Tetragonal ZrCo2As2 from first principles

The starting structure is a calculated one from the Alexandria database (agm002333214).

Method
We optimised the atoms and lattice with plane-wave PBEsol in VASP, keeping the symmetry. We then ran r2SCAN (VASP) and MS0 (VASP) on the result. For comparison we relaxed it with the machine-learned potential MACE-MPA-0.

Computing times, on virtual CPUs of a shared Intel Xeon server
Method | k-points | One run
PBEsol (VASP) | 7×7×3 | not given
r2SCAN (VASP) | 7×7×3 | not given
MS0 (VASP) | 7×7×3 | not given
MACE-MPA-0 | n/a | under 1 s on 1 CPU
PBEsol+DMFT (w2dynamics) | 10×10×4 | 15 min on 8 CPUs
One run is the wall time to compute the 10-atom cell from scratch, at fixed geometry with those k-points, plus any analysis of its bands, orbitals and charges, which differs between methods. DMFT's k-points and times are for primitive cells, which can have fewer atoms, and one run covers its bands and all the iterations of its loop.

MS0 is the first meta-GGA “made simple”. The density of states is a broadened average over interpolated bands, and can be 20% or more from the value at the Fermi level itself. Bulk ZrCo2As2 was computed with parallel spins. At its relaxed geometry under PBEsol, the lower of two antiparallel starts ends within 15 meV per magnetic atom, so the true order is left open.

Structure
Tetragonal, P4/nmm (No. 129, origin choice 1), with a = 3.963 Å, c = 9.074 Å
Co 2a (0, 0, 0), 2c (0, 1/2, 0.380)
As 2b (0, 0, 1/2), 2c (0, 1/2, 0.134)
Zr 2c (1/2, 0, 0.250)

Properties
Property | Method and value
Formation energy (eV/atom) | PBEsol gives −0.633, MACE-MPA-0 gives −0.538
Spin moment per atom (μB) | PBEsol gives 0.12, r2SCAN gives 0.14, MS0 gives 0.13
Volume per atom (Å³) | PBEsol gives 14.25, MACE-MPA-0 gives 14.69
Bulk modulus (GPa) | MACE-MPA-0 gives 176
Density of states at E_F (states/eV per atom) | PBEsol gives 0.44, r2SCAN gives 0.37, MS0 gives 0.33
Highest phonon at Γ (cm⁻¹) | PBEsol gives 350, MACE-MPA-0 gives 320

It has no band gap in PBEsol, and the states at the Fermi level are mainly Co d. Dynamical mean-field theory (PBEsol+DMFT in w2dynamics; U = 7.3 eV and J = 0.88 eV on Co d; a static U of 2 eV on As p) describes the paramagnet at 600 K. Such results depend on U and J, and some true Mott insulators stay metals. The paramagnet is a Fermi liquid. It has a mass enhancement of 1.6 and no large unscreened d moment.

Stability
At 0 K, PBEsol finds no imaginary vibration at the zone centre.